Crystal record: Ba4SbBiO (I4mm)

The starting structure is a calculated one, made by putting other elements into a structure from the Materials Project or the Crystallography Open Database and relaxing it with the learned potential PET-OMat.

How was it computed?
Structure relaxed by HSE06 in the program VASP. Relaxed separately: r2SCAN (VASP) and the machine-learned potential MACE-MPA-0.

Computing times, on virtual CPUs of a shared Intel Xeon server
Method | k-points | One run
HSE06 (VASP) | 3×3×3 | 6.5 min on 8 CPUs
r2SCAN (VASP) | 5×5×5 | 4.3 min on 2 CPUs
r2SCAN+D4 (VASP) | 5×5×5 | 6.4 min on 1 CPU
HLE17 (VASP) | 5×5×5 | 13 min on 1 CPU
DSH (VASP) | 3×3×3 | 5.8 min on 8 CPUs
MACE-MPA-0 | n/a | under 1 s on 1 CPU
One run is the wall time to compute the 7-atom cell from scratch, at fixed geometry with those k-points, plus any analysis of its bands, orbitals and charges, which differs between methods. One run of DSH (VASP) leaves out the run for its permittivity. Semilocal runs correct the energies, forces and stresses of HSE06 (VASP) for a coarse k-mesh, and a single run's time leaves them out.

Spin-orbit coupling is left out of the properties listed below, though the crystal holds Bi and Sb. The HSE06 k-mesh is coarse, which can put its gap about 0.05 eV off.

Where are the atoms?
The crystal is tetragonal (I4mm). Its primitive cell in POSCAR format:
Ba4SbBiO
1.0
0 -5.2513 0
-5.2513 0 0
2.6256 -2.6256 -9.4218
O Sb Ba Bi
1 1 4 1
Direct
0.1408 0.8592 0.7183
0.5294 0.4706 0.9413
0.0006 0.9994 0.9988
0.3476 0.6524 0.3047
0.6617 0.8383 0.6766
0.1617 0.3383 0.6766
0.8021 0.1979 0.3959

What does the calculation predict?
Property | Method and value
Band gap (eV) | HSE06 gives 1.17, r2SCAN gives 0.95
Formation energy (eV/atom) | HSE06 gives −1.660, r2SCAN gives −1.763, MACE-MPA-0 gives −1.507
Volume per atom (Å³) | HSE06 gives 37.12, r2SCAN gives 37.33, MACE-MPA-0 gives 38.45
Bulk modulus (GPa) | MACE-MPA-0 gives 27
Harmonic-mean electron mass (m_e) | r2SCAN gives 0.229
Harmonic-mean hole mass (m_e) | r2SCAN gives 0.28

In HSE06 the gap is direct. PBEsol in the program VASP disagrees on the band gap, giving 0.51 eV. WC in the program Quantum ESPRESSO disagrees on the band gap, giving 0.57 eV.

What is known of its stability?
At 0 K, MACE-MPA-0 finds no imaginary vibration in a supercell of 28 atoms.